Relaxed structures: MnNi3O4

In MnNi3O4, one Mn atom in 4 was replaced by Al or Fe. All runs used one cell of 32 atoms, in which the atoms and the lattice relaxed.

MnNi3O4 (P2/m), spin-polarized, relaxed in PBEsol:
{"group": "P2/m", "cell": {"a": 2.974, "b": 5.871, "c": 4.161, "beta": 90.21}, "sites": [["Mn", "1a", 0, 0, 0], ["Ni", "1b", 0, 0.5, 0], ["Ni", "2l", 0.5, 0.2541, 0.5], ["O", "1c", 0, 0, 0.5], ["O", "1f", 0, 0.5, 0.5], ["O", "2j", 0.5, 0.2539, 0]]}

MnNi3O4 (P2/m), spin-polarized, relaxed in r2SCAN:
{"group": "P2/m", "cell": {"a": 2.989, "b": 5.97, "c": 4.221, "beta": 90.09}, "sites": [["Mn", "1a", 0, 0, 0], ["Ni", "1b", 0, 0.5, 0], ["Ni", "2l", 0.5, 0.2543, 0.5], ["O", "1c", 0, 0, 0.5], ["O", "1f", 0, 0.5, 0.5], ["O", "2j", 0.5, 0.2603, 0]]}

Al substituting for Mn in MnNi3O4 (P2/m), 1 in 4, spin-polarized, relaxed in PBEsol:
{"group": "C2/m", "cell": {"a": 10.186, "b": 11.703, "c": 5.939, "beta": 125.43}, "sites": [["Al", "2a", 0, 0, 0], ["Mn", "2b", 0, 0.5, 0], ["Mn", "2c", 0, 0, 0.5], ["Mn", "2d", 0, 0.5, 0.5], ["Ni", "4g", 0, 0.2506, 0], ["Ni", "4h", 0, 0.2483, 0.5], ["Ni", "8j", 0.2495, 0.1267, 0.4985], ["Ni", "8j", 0.2498, 0.3733, 0.9988], ["O", "4i", 0.231, 0, 0.2317], ["O", "4i", 0.2457, 0.5, 0.247], ["O", "8j", 0.0005, 0.3721, 0.7481], ["O", "8j", 0.0013, 0.1173, 0.7711], ["O", "8j", 0.2479, 0.2488, 0.7472]]}

Al substituting for Mn in MnNi3O4 (P2/m), 1 in 4, spin-polarized, relaxed in r2SCAN:
{"group": "C2/m", "cell": {"a": 10.302, "b": 11.852, "c": 5.988, "beta": 125.45}, "sites": [["Al", "2a", 0, 0, 0], ["Mn", "2b", 0, 0.5, 0], ["Mn", "2c", 0, 0, 0.5], ["Mn", "2d", 0, 0.5, 0.5], ["Ni", "4g", 0, 0.2498, 0], ["Ni", "4h", 0, 0.2476, 0.5], ["Ni", "8j", 0.2496, 0.1267, 0.4985], ["Ni", "8j", 0.2499, 0.3732, 0.999], ["O", "4i", 0.2295, 0, 0.2299], ["O", "4i", 0.2491, 0.5, 0.2493], ["O", "8j", 0.0001, 0.3695, 0.7471], ["O", "8j", 0.0005, 0.118, 0.7736], ["O", "8j", 0.2475, 0.2487, 0.7472]]}

Fe substituting for Mn in MnNi3O4 (P2/m), 1 in 4, spin-polarized, relaxed in PBEsol:
{"group": "C2/m", "cell": {"a": 10.207, "b": 11.681, "c": 5.964, "beta": 125.39}, "sites": [["Fe", "2a", 0, 0, 0], ["Mn", "2b", 0, 0.5, 0], ["Mn", "2c", 0, 0, 0.5], ["Mn", "2d", 0, 0.5, 0.5], ["Ni", "4g", 0, 0.2483, 0], ["Ni", "4h", 0, 0.2496, 0.5], ["Ni", "8j", 0.2494, 0.3731, 0.4993], ["Ni", "8j", 0.2497, 0.1267, 0.0002], ["O", "4i", 0.2466, 0, 0.2467], ["O", "4i", 0.2498, 0, 0.7486], ["O", "8j", 0.0001, 0.1249, 0.7516], ["O", "8j", 0.0003, 0.3721, 0.7491], ["O", "8j", 0.2497, 0.2499, 0.749]]}

Fe substituting for Mn in MnNi3O4 (P2/m), 1 in 4, spin-polarized, relaxed in r2SCAN:
{"group": "C2/m", "cell": {"a": 10.296, "b": 11.966, "c": 5.968, "beta": 125.31}, "sites": [["Fe", "2a", 0, 0, 0], ["Mn", "2b", 0, 0.5, 0], ["Mn", "2c", 0, 0, 0.5], ["Mn", "2d", 0, 0.5, 0.5], ["Ni", "4g", 0, 0.2507, 0], ["Ni", "4h", 0, 0.2501, 0.5], ["Ni", "8j", 0.2486, 0.1272, 0.9987], ["Ni", "8j", 0.2489, 0.1272, 0.4988], ["O", "4i", 0.243, 0, 0.2436], ["O", "4i", 0.2497, 0, 0.7498], ["O", "8j", 0.0001, 0.131, 0.2485], ["O", "8j", 0.0001, 0.3708, 0.7483], ["O", "8j", 0.2499, 0.2498, 0.7499]]}
